Relaxed structures: CaTl3

One point defect at a time was put into CaTl3: Tl-on-Ca antisite; Tl vacancy; B interstitial. The perfect cell has 32 atoms. Its lattice was held, and the atoms relaxed.

CaTl3 (Pm-3m), relaxed in r2SCAN:
{"group": "Pm-3m", "cell": {"a": 4.823}, "sites": [["Ca", "1a", 0, 0, 0], ["Tl", "3c", 0, 0.5, 0.5]]}

A neutral Tl-on-Ca antisite in CaTl3 (Pm-3m), 32-atom cell, relaxed in r2SCAN:
{"group": "Pm-3m", "cell": {"a": 9.646}, "sites": [["Ca", "1b", 0.5, 0.5, 0.5], ["Ca", "3c", 0, 0.5, 0.5], ["Ca", "3d", 0, 0, 0.5], ["Tl", "1a", 0, 0, 0], ["Tl", "12i", 0, 0.2516, 0.2516], ["Tl", "12j", 0.2502, 0.2502, 0.5]]}

A neutral Tl-on-Ca antisite in CaTl3 (Pm-3m), 32-atom cell, relaxed in PBEsol:
{"group": "Pm-3m", "cell": {"a": 9.528}, "sites": [["Ca", "1b", 0.5, 0.5, 0.5], ["Ca", "3c", 0, 0.5, 0.5], ["Ca", "3d", 0, 0, 0.5], ["Tl", "1a", 0, 0, 0], ["Tl", "12i", 0, 0.2514, 0.2514], ["Tl", "12j", 0.2502, 0.2502, 0.5]]}

A neutral Tl vacancy in CaTl3 (Pm-3m), 32-atom cell, relaxed in r2SCAN:
{"group": "P4/mmm", "cell": {"a": 9.646, "c": 9.646}, "sites": [["Ca", "4j", 0.2491, 0.2491, 0], ["Ca", "4k", 0.2494, 0.2494, 0.5], ["Tl", "1b", 0, 0, 0.5], ["Tl", "1c", 0.5, 0.5, 0], ["Tl", "1d", 0.5, 0.5, 0.5], ["Tl", "2e", 0, 0.5, 0.5], ["Tl", "2f", 0, 0.5, 0], ["Tl", "8s", 0, 0.2438, 0.2471], ["Tl", "8t", 0.2496, 0.5, 0.25]]}

A neutral Tl vacancy in CaTl3 (Pm-3m), 32-atom cell, relaxed in PBEsol:
{"group": "P4/mmm", "cell": {"a": 9.528, "c": 9.528}, "sites": [["Ca", "4j", 0.248, 0.248, 0], ["Ca", "4k", 0.2499, 0.2499, 0.5], ["Tl", "1b", 0, 0, 0.5], ["Tl", "1c", 0.5, 0.5, 0], ["Tl", "1d", 0.5, 0.5, 0.5], ["Tl", "2e", 0, 0.5, 0.5], ["Tl", "2f", 0, 0.5, 0], ["Tl", "8s", 0, 0.2447, 0.2478], ["Tl", "8t", 0.2497, 0.5, 0.2495]]}

A neutral B interstitial in CaTl3 (Pm-3m), 32-atom cell, relaxed in r2SCAN:
{"group": "P4/mmm", "cell": {"a": 9.646, "c": 9.646}, "sites": [["B", "1b", 0, 0, 0.5], ["Ca", "2g", 0, 0, 0.2259], ["Ca", "2h", 0.5, 0.5, 0.2393], ["Ca", "4i", 0, 0.5, 0.2585], ["Tl", "4l", 0, 0.2596, 0], ["Tl", "4m", 0, 0.2531, 0.5], ["Tl", "4n", 0.2461, 0.5, 0], ["Tl", "4o", 0.2594, 0.5, 0.5], ["Tl", "8r", 0.2506, 0.2506, 0.245]]}

A neutral B interstitial in CaTl3 (Pm-3m), 32-atom cell, relaxed in PBEsol:
{"group": "P4/mmm", "cell": {"a": 9.528, "c": 9.528}, "sites": [["B", "1b", 0, 0, 0.5], ["Ca", "2g", 0, 0, 0.227], ["Ca", "2h", 0.5, 0.5, 0.2419], ["Ca", "4i", 0, 0.5, 0.257], ["Tl", "4l", 0, 0.2587, 0], ["Tl", "4m", 0, 0.2544, 0.5], ["Tl", "4n", 0.2472, 0.5, 0], ["Tl", "4o", 0.2572, 0.5, 0.5], ["Tl", "8r", 0.2505, 0.2505, 0.246]]}
